Relaxed structures: TiFeNiAl

In TiFeNiAl, every Al atom was replaced by Zn or Ga. Each began in the structure of TiFeNiAl, and the atoms and the lattice relaxed within its symmetry.

TiFeNiAl (F-43m), spin-polarized, relaxed in PBEsol (VASP):
{"group": "F-43m", "cell": {"a": 5.783}, "sites": [["Al", "4b", 0, 0, 0.5], ["Fe", "4c", 0.25, 0.25, 0.25], ["Ni", "4d", 0.25, 0.25, 0.75], ["Ti", "4a", 0, 0, 0]]}

TiFeNiAl (F-43m), spin-polarized, relaxed in WC (Quantum ESPRESSO):
{"group": "F-43m", "cell": {"a": 5.79}, "sites": [["Al", "4b", 0, 0, 0.5], ["Fe", "4c", 0.25, 0.25, 0.25], ["Ni", "4d", 0.25, 0.25, 0.75], ["Ti", "4a", 0, 0, 0]]}

TiFeNiZn (F-43m), relaxed in WC (Quantum ESPRESSO):
{"group": "F-43m", "cell": {"a": 5.748}, "sites": [["Fe", "4c", 0.25, 0.25, 0.25], ["Ni", "4d", 0.25, 0.25, 0.75], ["Ti", "4a", 0, 0, 0], ["Zn", "4b", 0, 0, 0.5]]}

TiFeNiZn (F-43m), relaxed in r2SCAN (VASP):
{"group": "F-43m", "cell": {"a": 5.785}, "sites": [["Fe", "4c", 0.25, 0.25, 0.25], ["Ni", "4d", 0.25, 0.25, 0.75], ["Ti", "4a", 0, 0, 0], ["Zn", "4b", 0, 0, 0.5]]}

TiFeNiZn (F-43m), relaxed in mBEEF (VASP):
{"group": "F-43m", "cell": {"a": 5.762}, "sites": [["Fe", "4c", 0.25, 0.25, 0.25], ["Ni", "4d", 0.25, 0.25, 0.75], ["Ti", "4a", 0, 0, 0], ["Zn", "4b", 0, 0, 0.5]]}

TiFeNiGa (F-43m), spin-polarized, not the ground state, relaxed in WC (Quantum ESPRESSO):
{"group": "F-43m", "cell": {"a": 5.789}, "sites": [["Fe", "4c", 0.25, 0.25, 0.25], ["Ga", "4b", 0, 0, 0.5], ["Ni", "4d", 0.25, 0.25, 0.75], ["Ti", "4a", 0, 0, 0]]}

TiFeNiGa (F-43m), spin-polarized, not the ground state, relaxed in r2SCAN (VASP):
{"group": "F-43m", "cell": {"a": 5.84}, "sites": [["Fe", "4c", 0.25, 0.25, 0.25], ["Ga", "4b", 0, 0, 0.5], ["Ni", "4d", 0.25, 0.25, 0.75], ["Ti", "4a", 0, 0, 0]]}

TiFeNiGa (F-43m), spin-polarized, not the ground state, relaxed in mBEEF (VASP):
{"group": "F-43m", "cell": {"a": 5.823}, "sites": [["Fe", "4c", 0.25, 0.25, 0.25], ["Ga", "4b", 0, 0, 0.5], ["Ni", "4d", 0.25, 0.25, 0.75], ["Ti", "4a", 0, 0, 0]]}

TiFeNiZn (F-43m), held on the lattice of TiFeNiAl, spin-polarized, relaxed in PBEsol (VASP):
{"group": "F-43m", "cell": {"a": 5.783}, "sites": [["Fe", "4c", 0.25, 0.25, 0.25], ["Ni", "4d", 0.25, 0.25, 0.75], ["Ti", "4a", 0, 0, 0], ["Zn", "4b", 0, 0, 0.5]]}

TiFeNiZn (F-43m), held on the lattice of TiFeNiAl, spin-polarized, relaxed in WC (Quantum ESPRESSO):
{"group": "F-43m", "cell": {"a": 5.79}, "sites": [["Fe", "4c", 0.25, 0.25, 0.25], ["Ni", "4d", 0.25, 0.25, 0.75], ["Ti", "4a", 0, 0, 0], ["Zn", "4b", 0, 0, 0.5]]}

TiFeNiZn (F-43m), held on the lattice of TiFeNiAl, spin-polarized, relaxed in r2SCAN (VASP) (doubtful):
{"group": "F-43m", "cell": {"a": 5.838}, "sites": [["Fe", "4c", 0.25, 0.25, 0.25], ["Ni", "4d", 0.25, 0.25, 0.75], ["Ti", "4a", 0, 0, 0], ["Zn", "4b", 0, 0, 0.5]]}

TiFeNiZn (F-43m), held on the lattice of TiFeNiAl, spin-polarized, relaxed in mBEEF (VASP):
{"group": "F-43m", "cell": {"a": 5.818}, "sites": [["Fe", "4c", 0.25, 0.25, 0.25], ["Ni", "4d", 0.25, 0.25, 0.75], ["Ti", "4a", 0, 0, 0], ["Zn", "4b", 0, 0, 0.5]]}
